Relaxed structures: ScFe2SnO6

In ScFe2SnO6, one Sn atom in 4 was replaced by In, Sb or Bi. All runs used one cell of 40 atoms, in which the atoms and the lattice relaxed.

ScFe2SnO6 (R3), spin-polarized, relaxed in r2SCAN:
{"group": "R3", "cell": {"a": 5.244, "c": 14.036}, "sites": [["Fe", "3a", 0, 0, 0.0033], ["Fe", "3a", 0, 0, 0.5031], ["O", "9b", 0.0033, 0.3094, 0.6098], ["O", "9b", 0.0057, 0.7042, 0.1111], ["Sc", "3a", 0, 0, 0.7136], ["Sn", "3a", 0, 0, 0.2124]]}

ScFe2SnO6 (R3), spin-polarized, relaxed in PBEsol:
{"group": "R3", "cell": {"a": 5.207, "c": 14.016}, "sites": [["Fe", "3a", 0, 0, 0.499], ["Fe", "3a", 0, 0, 0.9979], ["O", "9b", 0.0343, 0.3586, 0.06], ["O", "9b", 0.0385, 0.6785, 0.5587], ["Sc", "3a", 0, 0, 0.2882], ["Sn", "3a", 0, 0, 0.7893]]}

In substituting for Sn in ScFe2SnO6 (R3), 1 in 4, spin-polarized, relaxed in r2SCAN:
{"group": "R3", "cell": {"a": 10.475, "c": 14.059}, "sites": [["Fe", "3a", 0, 0, 0.4929], ["Fe", "3a", 0, 0, 0.9896], ["Fe", "9b", 0.0033, 0.5002, 0.4942], ["Fe", "9b", 0.1675, 0.335, 0.3282], ["In", "3a", 0, 0, 0.7783], ["O", "9b", 0.0007, 0.349, 0.3894], ["O", "9b", 0.0067, 0.6544, 0.8849], ["O", "9b", 0.0077, 0.156, 0.8894], ["O", "9b", 0.0139, 0.8223, 0.7197], ["O", "9b", 0.0145, 0.1867, 0.2209], ["O", "9b", 0.1518, 0.1505, 0.3885], ["O", "9b", 0.1714, 0.4867, 0.2193], ["O", "9b", 0.1717, 0.6808, 0.7211], ["Sc", "3a", 0, 0, 0.2834], ["Sc", "9b", 0.1666, 0.8329, 0.6161], ["Sn", "9b", 0.0012, 0.5011, 0.7853]]}

In substituting for Sn in ScFe2SnO6 (R3), 1 in 4, spin-polarized, relaxed in PBEsol:
{"group": "R3", "cell": {"a": 10.416, "c": 13.989}, "sites": [["Fe", "3a", 0, 0, 0.4936], ["Fe", "3a", 0, 0, 0.9881], ["Fe", "9b", 0.0032, 0.501, 0.4943], ["Fe", "9b", 0.1666, 0.8321, 0.3267], ["In", "3a", 0, 0, 0.778], ["O", "9b", 0.0035, 0.8508, 0.3882], ["O", "9b", 0.0058, 0.351, 0.3889], ["O", "9b", 0.0073, 0.6537, 0.8865], ["O", "9b", 0.0091, 0.1572, 0.89], ["O", "9b", 0.0128, 0.8198, 0.7205], ["O", "9b", 0.013, 0.1868, 0.2208], ["O", "9b", 0.1733, 0.4871, 0.2204], ["O", "9b", 0.1737, 0.6838, 0.7215], ["Sc", "3a", 0, 0, 0.2822], ["Sc", "9b", 0.1671, 0.8326, 0.616], ["Sn", "9b", 0.0013, 0.501, 0.7837]]}

Sb substituting for Sn in ScFe2SnO6 (R3), 1 in 4, spin-polarized, relaxed in r2SCAN:
40
Lattice="-5.243 3.0205 -4.7033 5.3062 3.0166 -4.6399 0.0257 -6.1147 -4.6245" pbc="T T T"
O 0.909 -1.752 -10.859
O -1.829 0.028 -10.885
O 1.083 1.509 -10.874
Sc 0.048 -0.067 -9.985
Fe 0.022 -3.081 -9.308
Fe 2.67 1.428 -9.313
Fe -2.559 1.464 -9.344
O -3.493 -3.167 -8.552
O -3.621 -0.029 -8.555
O -0.889 4.553 -8.577
O 1.843 -3.241 -8.503
O 4.496 -1.56 -8.513
O -0.787 -1.401 -8.491
O 1.616 -0.1 -8.485
O -0.712 1.328 -8.506
O 1.894 3.095 -8.535
Sn -2.626 -1.552 -7.622
Sn 2.661 -1.605 -7.59
Sn 0.064 2.998 -7.629
Fe 0.029 -0.052 -7.015
Fe 5.269 -0.057 -7.001
O -4.503 1.633 -6.269
O 0.834 -4.805 -6.205
O -1.899 -2.909 -6.189
O 1.048 -1.538 -6.172
O 3.462 -0.279 -6.167
O -1.785 -0.188 -6.194
O 0.802 1.59 -6.188
O 3.744 3.037 -6.226
O -1.496 3.052 -6.216
Sc -2.628 1.515 -5.359
Sc -0.007 -3.11 -5.319
Sc 2.688 1.474 -5.327
O -0.938 -1.976 -3.797
O 2.164 0.126 -3.789
O -1.205 1.758 -3.816
Sb 0.004 -0.027 -3.092
Fe -2.624 1.532 -2.403
Fe 2.659 1.471 -2.371
Fe -0.015 -0.013 -0.091

Sb substituting for Sn in ScFe2SnO6 (R3), 1 in 4, spin-polarized, relaxed in PBEsol:
40
Lattice="-5.2086 3.0025 -4.685 5.2689 2.997 -4.6202 0.0258 -6.0743 -4.6042" pbc="T T T"
O 0.904 -1.752 -10.795
O -1.833 0.034 -10.822
O 1.083 1.511 -10.812
Sc 0.046 -0.064 -9.953
Fe 2.66 1.419 -9.302
O -3.465 -3.193 -8.496
O 1.811 -3.245 -8.457
O 4.504 -1.52 -8.455
O -0.736 -1.416 -8.457
O -3.611 0 -8.509
O -0.755 1.293 -8.471
O 1.91 3.075 -8.49
O -0.929 4.545 -8.521
O 1.6 -0.045 -8.45
Sn 2.644 -1.586 -7.58
Sn -2.603 -1.547 -7.612
Sn 0.054 2.978 -7.62
Fe 5.233 -0.056 -6.975
Fe 0.027 -0.048 -6.982
O 0.864 -4.773 -6.17
O -1.882 -2.92 -6.16
O -1.761 -0.205 -6.155
O -4.493 1.592 -6.238
O -1.516 3.044 -6.189
O 3.697 3.048 -6.194
O 1.054 -1.507 -6.131
O 3.465 -0.255 -6.14
O 0.774 1.581 -6.149
Sc 0.008 -3.095 -5.294
Sc -2.625 1.497 -5.335
Sc 2.668 1.48 -5.302
Fe -0.012 3.007 -4.691
Fe 2.661 -1.536 -4.65
O -0.935 -1.917 -3.795
O 2.112 0.095 -3.787
O -1.154 1.729 -3.815
Sb 0.004 -0.027 -3.079
Fe -2.607 1.521 -2.395
Fe 2.64 1.461 -2.363
Fe -0.015 -0.011 -0.106

Bi substituting for Sn in ScFe2SnO6 (R3), 1 in 4, spin-polarized, relaxed in r2SCAN:
{"group": "R3", "cell": {"a": 10.559, "c": 14.001}, "sites": [["Bi", "3a", 0, 0, 0.2319], ["Fe", "3a", 0, 0, 0.0093], ["Fe", "3a", 0, 0, 0.5038], ["Fe", "9b", 0.0006, 0.5028, 0.5035], ["Fe", "9b", 0.1684, 0.8299, 0.3357], ["O", "9b", 0.0061, 0.8541, 0.6088], ["O", "9b", 0.0082, 0.8398, 0.9449], ["O", "9b", 0.0159, 0.1786, 0.4427], ["O", "9b", 0.0162, 0.3373, 0.943], ["O", "9b", 0.0247, 0.6846, 0.4448], ["O", "9b", 0.1345, 0.6842, 0.9414], ["O", "9b", 0.1557, 0.0086, 0.1098], ["O", "9b", 0.1603, 0.4824, 0.4452], ["Sc", "3a", 0, 0, 0.7152], ["Sc", "9b", 0.0044, 0.5041, 0.7163], ["Sn", "9b", 0.165, 0.3347, 0.5459]]}

Bi substituting for Sn in ScFe2SnO6 (R3), 1 in 4, spin-polarized, relaxed in PBEsol:
{"group": "R3", "cell": {"a": 10.502, "c": 13.918}, "sites": [["Bi", "3a", 0, 0, 0.2335], ["Fe", "3a", 0, 0, 0.0121], ["Fe", "3a", 0, 0, 0.5041], ["Fe", "9b", 0.0007, 0.5027, 0.5045], ["Fe", "9b", 0.1672, 0.8296, 0.3386], ["O", "9b", 0, 0.8514, 0.6101], ["O", "9b", 0.0129, 0.8426, 0.9451], ["O", "9b", 0.0177, 0.1786, 0.4429], ["O", "9b", 0.0186, 0.3404, 0.9441], ["O", "9b", 0.0237, 0.6827, 0.4456], ["O", "9b", 0.1323, 0.6806, 0.9434], ["O", "9b", 0.1576, 0.0108, 0.1111], ["O", "9b", 0.1593, 0.4805, 0.4449], ["Sc", "3a", 0, 0, 0.7173], ["Sc", "9b", 0.0053, 0.5038, 0.7173], ["Sn", "9b", 0.1658, 0.3346, 0.5489]]}
